Relaxed structures: Ti4O5

Films of Ti4O5 with (100) faces were cut to different thicknesses. Each has the bulk's composition, and bare surfaces. The in-plane lattice was held at the bulk's, and all atoms relaxed.

The (100) surface of Ti4O5 (I4/m), 10.0 Å film, relaxed in PBE (Quantum ESPRESSO):
27
Lattice="4.1733 0 0 0 6.6357 0 0 0 22.5132" pbc="T T F"
O 0 6.203 6.669
Ti 2.087 6.215 6.893
O 2.087 1.502 7.097
Ti 0 1.614 7.459
O 0 3.461 7.894
Ti 0 5.243 8.606
O 2.087 5.266 8.593
Ti 2.087 0.705 9.181
O 0 0.631 9.295
Ti 0 2.664 9.76
O 2.087 2.677 10.049
Ti 2.087 4.798 10.528
O 0 4.592 10.626
O 2.087 0 11.257
O 0 2.043 11.887
Ti 2.087 1.838 11.986
O 2.087 3.958 12.465
Ti 0 3.972 12.753
O 0 6.005 13.218
Ti 2.087 5.931 13.332
Ti 0 1.393 13.907
O 2.087 1.37 13.92
O 0 3.175 14.62
Ti 0 5.021 15.055
O 2.087 5.134 15.416
Ti 2.087 0.421 15.621
O 0 0.433 15.844
